Computed properties of Y2Ag2Te3Se (Cm)

Y2Ag2Te3Se was derived from YAgSe2 (P-421m) by replacing 75% of the Se by Te in an ordered pattern.

How was it computed?
r2SCAN: meta-GGA DFT (our DFT code), gave the structure
HSE06: hybrid DFT (VASP), at the r2SCAN geometry
PBEsol: plane-wave DFT (our DFT code), relaxed for itself

Computing times, on virtual CPUs of a shared AMD EPYC server
Method | k-points | One run
r2SCAN (our DFT code) | 4×4×6 | 70 s on 1 CPU
PBEsol (our DFT code) | 4×4×6 | 47 s on 1 CPU
TASK (VASP) | 4×4×6 | not given
HSE06 (VASP) | 2×2×3 | not given
One run is the wall time to compute the 8-atom cell from scratch, at fixed geometry with those k-points, plus any analysis of its bands, orbitals and charges, which differs between methods.

Spin-orbit coupling is left out of the properties listed below, though the crystal holds Te.

Where are the atoms?
The crystal is monoclinic (Cm). Its primitive cell in POSCAR format:
Y2Ag2Te3Se
1.0
7.0837 0.1636 -0.0272
0.1636 7.0837 0.0272
-0.0179 0.0179 4.5525
Te Se Y Ag
3 1 2 2
Direct
0.3027 0.1973 0.718
0.2 0.7077 0.2845
0.7923 0.3 0.2845
0.7026 0.7974 0.734
0.5209 0.9791 0.2165
0.9926 0.5074 0.794
0.9979 0.0089 0.9842
0.4911 0.5021 0.9842

What does the calculation predict?
Band gap (eV): r2SCAN gives 0.98, HSE06 gives 1.34, PBEsol gives 0.69
Formation energy (eV/atom): r2SCAN gives −1.184, PBEsol gives −0.985
Volume per atom (Å³): r2SCAN gives 28.54, PBEsol gives 26.96
Bulk modulus (GPa): PBEsol gives 48

In r2SCAN the gap is direct; the valence edge is mainly Te p; the conduction edge is mainly Y d and Ag s.

What is known of its stability?
At 0 K, r2SCAN finds no imaginary vibration at the zone centre. Its r2SCAN energy of mixing from YAgSe2 and YAgTe2 in the P-421m structure is +6 meV/atom.